Computed properties of KCuS (P63/mmc)

This crystal was built from KLiS (P63/mmc) by replacing Li by Cu.

Method
VASP relaxed the cell in HSE06, with PBE PAW potentials (S, K_sv, Cu), a 520 eV cutoff, Gaussian smearing of 0.02 eV, 25% exact exchange screened at 0.2 1/Å, and energies, forces and stresses corrected to twice the k-points along each axis by r2SCAN's change. A copy was also relaxed with r2SCAN (VASP) and the machine-learned potential MACE-MPA-0.

Computing times, on virtual CPUs of a shared Intel Xeon server
Method | k-points | One run
HSE06 (VASP) | 6×6×3 | 12 min on 16 CPUs
r2SCAN (VASP) | 7×7×3 | 4.3 min on 1 CPU
LMBJ (VASP) | 7×7×3 | 10 min on 1 CPU
DD-r2SCANH (VASP) | 4×4×2 | 3.9 min on 2 CPUs
MACE-MPA-0 | n/a | under 1 s on 1 CPU
One run is the wall time to compute the 6-atom cell from scratch, at fixed geometry with those k-points, plus any analysis of its bands, orbitals and charges, which differs between methods. One run of DD-r2SCANH (VASP) leaves out the run for its permittivity. Semilocal runs correct the energies, forces and stresses of HSE06 (VASP) for a coarse k-mesh, and a single run's time leaves them out.

The formation energy's elemental references include the S8 molecule.

Structure
data_KCuS
_symmetry_space_group_name_H-M 'P63/mmc'
_symmetry_Int_Tables_number 194
_cell_length_a 4.004
_cell_length_b 4.004
_cell_length_c 9.503
_cell_angle_alpha 90
_cell_angle_beta 90
_cell_angle_gamma 120
loop_
_atom_site_label
_atom_site_fract_x
_atom_site_fract_y
_atom_site_fract_z
Cu1 0.3333 0.6667 0.25
S1 0.6667 0.3333 0.25
K1 0 0 0

Stability
At 0 K, PBEsol in the program VASP finds no imaginary vibration at the zone centre.

Properties
Property | Method and value
Band gap (eV) | HSE06 gives 1.64, r2SCAN gives 0.86
Formation energy (eV/atom) | HSE06 gives −0.827, r2SCAN gives −0.851, MACE-MPA-0 gives −0.707
Volume per atom (Å³) | HSE06 gives 21.99, r2SCAN gives 21.49, MACE-MPA-0 gives 22.46
Bulk modulus (GPa) | MACE-MPA-0 gives 36

In HSE06 the gap is direct; the valence edge is mainly Cu d and S p; the conduction edge is mainly S s, Cu s and Cu d.